Tetragonal SnGe9 from first principles

The starting structure is that of Ge (Fd-3m), with 1/10 of the Ge replaced by Sn in one ordered arrangement.

How was it computed?
VASP relaxed the cell in r2SCAN, with PBE PAW potentials (Ge_d, Sn_d), a 500 eV cutoff, Gaussian smearing of 0.1 eV. A copy was also relaxed with the machine-learned potential MACE-MPA-0.

Computing times, on virtual CPUs of a shared Intel Xeon server
Method | k-points | One run
r2SCAN (VASP) | 7×7×7 | 2.8 min on 6 CPUs
mBEEF (VASP) | 7×7×7 | 3.6 min on 6 CPUs
MACE-MPA-0 | n/a | under 1 s on 1 CPU
One run is the wall time to compute the 10-atom cell from scratch, at fixed geometry with those k-points, plus any analysis of its bands, orbitals and charges, which differs between methods.

The density of states is a broadened average over interpolated bands, and can be 20% or more from the value at the Fermi level itself.

Where are the atoms?
data_SnGe9
_symmetry_space_group_name_H-M 'I-4m2'
_symmetry_Int_Tables_number 119
_cell_length_a 4.078
_cell_length_b 4.078
_cell_length_c 28.842
_cell_angle_alpha 90
_cell_angle_beta 90
_cell_angle_gamma 90
loop_
_atom_site_label
_atom_site_fract_x
_atom_site_fract_y
_atom_site_fract_z
Ge1 0 0 0.4028
Ge2 0 0.5 0.0486
Ge3 0 0 0
Ge4 0.5 0 0.1458
Ge5 0 0 0.1941
Sn1 0 0.5 0.25

What is known of its stability?
At 0 K, MACE-MPA-0 finds no imaginary vibration in a supercell of 40 atoms. In r2SCAN it is unstable against its elements.

What does the calculation predict?
Property | Method and value
Formation energy (eV/atom) | r2SCAN gives 0.028, MACE-MPA-0 gives 0.021
Volume per atom (Å³) | r2SCAN gives 23.99, MACE-MPA-0 gives 24.43
Bulk modulus (GPa) | MACE-MPA-0 gives 67
Density of states at E_F (states/eV per atom) | r2SCAN gives 0.01

It has no band gap in r2SCAN.

What has been measured?
The measured band gap is 0.38 eV at 300 K (Lemieux-Leduc et al., 2024; one of 2 reports; on samples of about this composition whose sites are disordered), while r2SCAN gives 0.00 eV.